Relaxed structures: MgCuSb

Biaxial strain was applied to MgCuSb in the (001) plane. Positive strain is tensile. The atoms and the rest of the lattice relaxed, so that the only stress is the imposed one.

MgCuSb (F-43m), relaxed in PBEsol+D3(BJ) (Quantum ESPRESSO) (doubtful):
{"group": "F-43m", "cell": {"a": 6.062}, "sites": [["Cu", "4c", 0.25, 0.25, 0.25], ["Mg", "4b", 0, 0, 0.5], ["Sb", "4a", 0, 0, 0]]}

MgCuSb (F-43m), relaxed in LAK (VASP):
{"group": "F-43m", "cell": {"a": 6.26}, "sites": [["Cu", "4d", 0.25, 0.25, 0.75], ["Mg", "4b", 0, 0, 0.5], ["Sb", "4a", 0, 0, 0]]}

MgCuSb (F-43m), relaxed in LDA (SIESTA):
{"group": "F-43m", "cell": {"a": 6.132}, "sites": [["Cu", "4d", 0.25, 0.25, 0.75], ["Mg", "4b", 0, 0, 0.5], ["Sb", "4a", 0, 0, 0]]}

MgCuSb (F-43m), -1.5% biaxial strain in the (001) plane, relaxed in r2SCAN (VASP):
{"group": "I-4m2", "cell": {"a": 4.309, "c": 6.275}, "sites": [["Cu", "2d", 0, 0.5, 0.75], ["Mg", "2b", 0, 0, 0.5], ["Sb", "2a", 0, 0, 0]]}

MgCuSb (F-43m), -1.5% biaxial strain in the (001) plane, relaxed in PBEsol+D3(BJ) (Quantum ESPRESSO) (doubtful):
{"group": "I-4m2", "cell": {"a": 4.222, "c": 6.149}, "sites": [["Cu", "2d", 0, 0.5, 0.75], ["Mg", "2b", 0, 0, 0.5], ["Sb", "2a", 0, 0, 0]]}

MgCuSb (F-43m), -1.5% biaxial strain in the (001) plane, relaxed in LAK (VASP):
{"group": "I-4m2", "cell": {"a": 4.36, "c": 6.355}, "sites": [["Cu", "2d", 0, 0.5, 0.75], ["Mg", "2b", 0, 0, 0.5], ["Sb", "2a", 0, 0, 0]]}

MgCuSb (F-43m), -1.5% biaxial strain in the (001) plane, relaxed in LDA (SIESTA):
{"group": "I-4m2", "cell": {"a": 4.271, "c": 6.218}, "sites": [["Cu", "2d", 0, 0.5, 0.75], ["Mg", "2b", 0, 0, 0.5], ["Sb", "2a", 0, 0, 0]]}

MgCuSb (F-43m), +1.5% biaxial strain in the (001) plane, relaxed in r2SCAN (VASP):
{"group": "I-4m2", "cell": {"a": 4.44, "c": 6.105}, "sites": [["Cu", "2c", 0, 0.5, 0.25], ["Mg", "2b", 0, 0, 0.5], ["Sb", "2a", 0, 0, 0]]}

MgCuSb (F-43m), +1.5% biaxial strain in the (001) plane, relaxed in PBEsol+D3(BJ) (Quantum ESPRESSO) (doubtful):
{"group": "I-4m2", "cell": {"a": 4.351, "c": 5.981}, "sites": [["Cu", "2d", 0, 0.5, 0.75], ["Mg", "2b", 0, 0, 0.5], ["Sb", "2a", 0, 0, 0]]}

MgCuSb (F-43m), +1.5% biaxial strain in the (001) plane, relaxed in LAK (VASP):
{"group": "I-4m2", "cell": {"a": 4.493, "c": 6.176}, "sites": [["Cu", "2c", 0, 0.5, 0.25], ["Mg", "2b", 0, 0, 0.5], ["Sb", "2a", 0, 0, 0]]}

MgCuSb (F-43m), +1.5% biaxial strain in the (001) plane, relaxed in LDA (SIESTA):
{"group": "I-4m2", "cell": {"a": 4.401, "c": 6.054}, "sites": [["Cu", "2d", 0, 0.5, 0.75], ["Mg", "2b", 0, 0, 0.5], ["Sb", "2a", 0, 0, 0]]}

MgCuSb (F-43m), +3% biaxial strain in the (001) plane, relaxed in r2SCAN (VASP):
{"group": "I-4m2", "cell": {"a": 4.505, "c": 6.029}, "sites": [["Cu", "2d", 0, 0.5, 0.75], ["Mg", "2b", 0, 0, 0.5], ["Sb", "2a", 0, 0, 0]]}

MgCuSb (F-43m), +3% biaxial strain in the (001) plane, relaxed in PBEsol (VASP):
{"group": "I-4m2", "cell": {"a": 4.491, "c": 6.007}, "sites": [["Cu", "2d", 0, 0.5, 0.75], ["Mg", "2b", 0, 0, 0.5], ["Sb", "2a", 0, 0, 0]]}

MgCuSb (F-43m), +3% biaxial strain in the (001) plane, relaxed in PBEsol+D3(BJ) (Quantum ESPRESSO) (doubtful):
{"group": "I-4m2", "cell": {"a": 4.415, "c": 5.909}, "sites": [["Cu", "2d", 0, 0.5, 0.75], ["Mg", "2b", 0, 0, 0.5], ["Sb", "2a", 0, 0, 0]]}

MgCuSb (F-43m), +3% biaxial strain in the (001) plane, relaxed in LAK (VASP):
{"group": "I-4m2", "cell": {"a": 4.559, "c": 6.103}, "sites": [["Cu", "2d", 0, 0.5, 0.75], ["Mg", "2b", 0, 0, 0.5], ["Sb", "2a", 0, 0, 0]]}

MgCuSb (F-43m), +3% biaxial strain in the (001) plane, relaxed in LDA (SIESTA):
{"group": "I-4m2", "cell": {"a": 4.466, "c": 5.976}, "sites": [["Cu", "2d", 0, 0.5, 0.75], ["Mg", "2b", 0, 0, 0.5], ["Sb", "2a", 0, 0, 0]]}

MgCuSb (F-43m), +3% biaxial strain in the (001) plane, other dimensions held, relaxed in r2SCAN (VASP):
{"group": "I-4m2", "cell": {"a": 4.505, "c": 6.186}, "sites": [["Cu", "2d", 0, 0.5, 0.75], ["Mg", "2b", 0, 0, 0.5], ["Sb", "2a", 0, 0, 0]]}

MgCuSb (F-43m), +3% biaxial strain in the (001) plane, other dimensions held, relaxed in PBEsol (VASP):
{"group": "I-4m2", "cell": {"a": 4.491, "c": 6.167}, "sites": [["Cu", "2d", 0, 0.5, 0.75], ["Mg", "2b", 0, 0, 0.5], ["Sb", "2a", 0, 0, 0]]}

MgCuSb (F-43m), +3% biaxial strain in the (001) plane, other dimensions held, relaxed in PBEsol+D3(BJ) (Quantum ESPRESSO) (doubtful):
{"group": "I-4m2", "cell": {"a": 4.415, "c": 6.062}, "sites": [["Cu", "2d", 0, 0.5, 0.75], ["Mg", "2b", 0, 0, 0.5], ["Sb", "2a", 0, 0, 0]]}

MgCuSb (F-43m), +3% biaxial strain in the (001) plane, other dimensions held, relaxed in LAK (VASP):
{"group": "I-4m2", "cell": {"a": 4.559, "c": 6.26}, "sites": [["Cu", "2d", 0, 0.5, 0.75], ["Mg", "2b", 0, 0, 0.5], ["Sb", "2a", 0, 0, 0]]}

MgCuSb (F-43m), +3% biaxial strain in the (001) plane, other dimensions held, relaxed in LDA (SIESTA):
{"group": "I-4m2", "cell": {"a": 4.466, "c": 6.131}, "sites": [["Cu", "2d", 0, 0.5, 0.75], ["Mg", "2b", 0, 0, 0.5], ["Sb", "2a", 0, 0, 0]]}
